Relaxed structures: ZrTiPt2Te8

The amount of Bi in ZrTiPt2Te8 was varied, by putting it in place of one Te atom (site 2 of 4) in cells of 24 and 12 atoms. In each cell the atoms and the lattice relaxed.

ZrTiPt2Te8 (P2/m), relaxed in rev-vdW-DF2 (Quantum ESPRESSO):
{"group": "P2/m", "cell": {"a": 6.888, "b": 3.973, "c": 11.968, "beta": 90.07}, "sites": [["Pt", "1a", 0, 0, 0], ["Pt", "1e", 0.5, 0.5, 0], ["Te", "2m", 0.3338, 0, 0.1173], ["Te", "2m", 0.3437, 0, 0.6399], ["Te", "2n", 0.1668, 0.5, 0.8823], ["Te", "2n", 0.1765, 0.5, 0.3553], ["Ti", "1h", 0.5, 0.5, 0.5], ["Zr", "1c", 0, 0, 0.5]]}

Bi substituting for Te (site 2 of 4) in ZrTiPt2Te8 (P2/m), 6.25% Bi, relaxed in r2SCAN+D3(BJ) (VASP):
24
Lattice="0 -7.9405 0 6.8861 -3.9702 -0.0021 -0.0046 3.9702 11.9942" pbc="T T T"
Pt 3.442 -1.985 0.022
Te 4.599 -7.923 1.373
Te 4.599 -3.988 1.373
Te 1.132 -1.985 1.382
Bi 1.154 -5.955 1.501
Te 5.661 -5.955 4.274
Te 2.36 -3.987 4.314
Te 5.678 -1.985 4.255
Te 2.36 0.017 4.314
Ti 3.447 -5.955 6.007
Zr -0.001 -3.965 5.991
Ti 3.437 -1.985 5.97
Zr -0.001 -0.005 5.991
Te 4.521 -7.959 7.649
Te 4.521 -3.952 7.649
Te 1.206 -5.955 7.713
Te 1.224 -1.985 7.702
Te 5.726 -1.985 10.46
Te 5.756 -5.955 10.66
Te 2.277 -3.949 10.666
Te 2.277 -0.021 10.666
Pt 6.863 -3.939 11.99
Pt 3.473 -1.985 11.989
Pt 6.863 -0.032 11.99

Bi substituting for Te (site 2 of 4) in ZrTiPt2Te8 (P2/m), 6.25% Bi, relaxed in rev-vdW-DF2 (Quantum ESPRESSO):
24
Lattice="0 -7.946 0 6.8925 -3.973 -0.0016 -0.0036 3.973 12.0233" pbc="T T T"
Pt 3.446 -1.987 0.016
Te 4.602 -7.931 1.397
Te 4.602 -3.988 1.397
Te 1.136 -1.987 1.407
Bi 1.156 -5.96 1.529
Te 5.667 -5.96 4.281
Te 2.363 -3.99 4.324
Te 5.683 -1.987 4.264
Te 2.363 0.017 4.324
Ti 3.451 -5.96 6.024
Zr 0 -3.968 6.007
Ti 3.441 -1.987 5.988
Zr 0 -0.005 6.007
Te 4.526 -7.964 7.675
Te 1.208 -5.96 7.739
Te 4.526 -3.955 7.675
Te 1.225 -1.987 7.73
Te 5.732 -1.987 10.463
Te 5.76 -5.96 10.659
Te 2.281 -3.953 10.664
Te 2.281 -0.02 10.664
Pt 6.87 -3.941 12.017
Pt 3.477 -1.987 12.015
Pt 6.87 -0.032 12.017

Bi substituting for Te (site 2 of 4) in ZrTiPt2Te8 (P2/m), 12.5% Bi, relaxed in r2SCAN+D3(BJ) (VASP):
12
Lattice="0 -3.9686 0 -6.9 0 -0.0022 -0.0026 0 -12.0178" pbc="T T T"
Pt -3.422 -1.984 -12.013
Te -2.291 0 -10.652
Bi -5.771 -1.984 -10.528
Te -1.209 -1.984 -7.738
Te -4.534 0 -7.699
Ti -3.443 -1.984 -6.019
Zr -6.893 0 -6.012
Te -2.365 0 -4.36
Te -5.671 -1.984 -4.302
Te -1.136 -1.984 -1.479
Te -4.628 0 -1.289
Pt -0.052 0 -0.028

Bi substituting for Te (site 2 of 4) in ZrTiPt2Te8 (P2/m), 12.5% Bi, relaxed in rev-vdW-DF2 (Quantum ESPRESSO):
12
Lattice="0 -3.9517 0 -6.9002 0 -0.0121 -0.0199 0 -12.1138" pbc="T T T"
Te -2.312 0 -10.717
Bi -5.78 -1.976 -10.589
Te -1.219 -1.976 -7.802
Te -4.541 0 -7.761
Ti -3.451 -1.976 -6.07
Zr -6.903 0 -6.069
Te -2.373 0 -4.394
Te -5.68 -1.976 -4.34
Te -1.143 -1.976 -1.525
Te -4.628 0 -1.337
Pt -3.419 -1.976 -0.006
Pt -0.052 0 -0.029
